Relaxed structures: VO2

A uniaxial stress strained VO2 along [001]. Positive strain is tensile. The atoms and the rest of the lattice relaxed, so that the only stress is the imposed one.

VO2 (P42/mnm), -0.5% uniaxial strain along [001], spin-polarized, relaxed in PBEsol (VASP):
{"group": "P4_2/mnm", "cell": {"a": 4.546, "c": 2.793}, "sites": [["O", "4f", 0.2014, 0.7986, 0.5], ["V", "2a", 0, 0, 0]]}

VO2 (P42/mnm), -1% uniaxial strain along [001], spin-polarized, relaxed in PBEsol (VASP):
{"group": "P4_2/mnm", "cell": {"a": 4.552, "c": 2.779}, "sites": [["O", "4f", 0.2018, 0.7982, 0.5], ["V", "2a", 0, 0, 0]]}

VO2 (P42/mnm), -1.5% uniaxial strain along [001], spin-polarized, relaxed in PBEsol (VASP):
{"group": "P4_2/mnm", "cell": {"a": 4.559, "c": 2.765}, "sites": [["O", "4f", 0.2021, 0.7979, 0.5], ["V", "2a", 0, 0, 0]]}

VO2 (P42/mnm), -1.5% uniaxial strain along [001], other dimensions held, spin-polarized, relaxed in PBEsol (VASP):
{"group": "P4_2/mnm", "cell": {"a": 4.539, "c": 2.765}, "sites": [["O", "4f", 0.2024, 0.7976, 0.5], ["V", "2a", 0, 0, 0]]}
